Computed properties of Ba4Co3NiGa8 (Cm)

This crystal was built from BaNiGa2 (Cmcm) by replacing 75% of the Ni by Co in an ordered pattern.

How was it computed?
We optimised the atoms and lattice with plane-wave r2SCAN in our DFT code, keeping the symmetry. We then ran the hybrid HSE06 (our DFT code) on the result. For comparison we relaxed it with PBEsol (our DFT code).

Computing times, on virtual CPUs of a shared AMD EPYC server
Method | k-points | One run
r2SCAN (our DFT code) | 5×5×5 | 5.3 min on 2 CPUs
r2SCAN (GPAW) | 5×5×5 | not given
PBEsol (our DFT code) | 5×5×5 | 2.7 min on 1 CPU
r2SCAN+rVV10 (our DFT code) | 5×5×5 | 1.8 min on 2 CPUs
HSE06 (our DFT code) | 5×5×5 | 2.1 min on 12 CPUs
HISS (our DFT code) | 5×5×5 | 1.7 min on 12 CPUs
PBEsol+DMFT (w2dynamics) | 6×6×6 | not given
One run is the wall time to compute the 16-atom cell from scratch, at fixed geometry with those k-points, plus any analysis of its bands, orbitals and charges, which differs between methods. DMFT's k-points and times are for primitive cells, which can have fewer atoms, and one run covers its bands and all the iterations of its loop.

The properties listed below are for a state with no moment on Co or Ni. HSE06 tends to make a metal's bands too wide and its moments too large, so a GGA is often nearer to measurement. The density of states is a broadened average over interpolated bands, and can be 20% or more from the value at the Fermi level itself.

What does the calculation predict?
Formation energy (eV/atom): r2SCAN gives −0.312, PBEsol gives −0.352
Volume per atom (Å³): r2SCAN gives 21.73, PBEsol gives 20.91
Density of states within 0.4 eV of E_F (states/eV per atom): r2SCAN gives 0.70, HSE06 gives 0.53, PBEsol gives 0.72

It has no band gap in r2SCAN. It has none in HSE06 or HISS either. Dynamical mean-field theory (PBEsol+DMFT in w2dynamics; U = 7.3 eV and J = 0.88 eV on Co d; U = 8.5 eV and J = 0.93 eV on Ni d) describes the paramagnet at 600 K. Such results depend on U and J. The paramagnet is a Fermi liquid. It has a mass enhancement of 1.3 and no large unscreened d moment.

What is known of its stability?
At 0 K, the machine-learned potential PET-OMat-S finds no imaginary vibration in a supercell of 32 atoms.

Where are the atoms?
The crystal is monoclinic (Cm). Its primitive cell in extended XYZ format, in Å:
16
Lattice="0 6.0204 2.0462 0 -0.0016 -8.1801 -7.0617 0.0008 4.0901" pbc="T T T"
Ni -5.296 3.343 2.045
Co -5.296 3.376 -2.044
Co -1.766 2.649 -4.09
Co -1.765 2.649 0
Ga -6.629 3.735 4.101
Ga -6.631 3.744 -0.01
Ga -0.432 2.29 -6.133
Ga -0.458 2.273 -2.046
Ga -3.073 2.274 2.045
Ga -3.098 2.291 -2.043
Ga -3.964 3.734 -4.079
Ga -3.961 3.744 -0.01
Ba -5.296 0.495 -4.081
Ba -5.296 0.515 -0.006
Ba -1.767 5.523 2.045
Ba -1.764 5.522 -2.045